Computed properties of PbCaO2 (Pmma)

PbCaO2 was derived from PbCdO2 (Pma2; itself made from PbO by substitution) by replacing Cd by Hg, then replacing Hg by Ca.

How was it computed?
The geometry is from PBE (Quantum ESPRESSO, 45 Ry cutoff) under symmetry constraints. Single-point runs followed with r2SCAN (VASP). Values from the machine-learned potential MACE-MPA-0 follow a separate relaxation.

Computing times, on virtual CPUs of a shared server
Method | k-points | One run
PBE (Quantum ESPRESSO) | 8×7×8 | 1.9 min on 8 CPUs
r2SCAN (VASP) | 8×7×8 | not given
MACE-MPA-0 | n/a | under 1 s on 1 CPU
One run is the wall time to compute the 8-atom cell from scratch, at fixed geometry with those k-points, plus any analysis of its bands, orbitals and charges, which differs between methods.

Spin-orbit coupling is left out of the properties listed below, though the crystal holds Pb. In PBE, the conduction edge lies off the points of symmetry and was only roughly located, which at times puts the electron mass 10% or more off. In PBE, the valence edge lies off the points of symmetry and was only roughly located, which at times puts the hole mass 10% or more off.

What does the calculation predict?
Property | Method and value
Band gap (eV) | PBE gives 1.54, r2SCAN gives 1.87
Formation energy (eV/atom) | PBE gives −1.909, MACE-MPA-0 gives −2.036
Volume per atom (Å³) | PBE gives 16.78, MACE-MPA-0 gives 17.13
Bulk modulus (GPa) | PBE gives 44, MACE-MPA-0 gives 47
Harmonic-mean electron mass (m_e) | PBE gives 0.260, r2SCAN gives 0.274
Harmonic-mean hole mass (m_e) | PBE gives 0.37, r2SCAN gives 0.39

In PBE the gap is nearly direct; the valence edge is mainly O p and Pb s; the conduction edge is mainly Pb p. Local-orbital revPBE in the program SIESTA disagrees on the bulk modulus, giving 68 GPa.

What is known of its stability?
At 0 K, PBE finds no imaginary vibration at the zone centre, though MACE-MPA-0 finds it unstable, with imaginary vibration in a supercell of 64 atoms (down to 68i cm⁻¹).

Where are the atoms?
{"space_group": "Pmma (No. 51)", "abc_angstrom": [4.918, 4.991, 5.47], "angles": [90, 90, 90], "sites": [["O", "2f", 0.25, 0.5, 0.7154], ["O", "2e", 0.25, 0, 0.3336], ["Ca", "2f", 0.25, 0.5, 0.2873], ["Pb", "2e", 0.75, 0, 0.2467]]}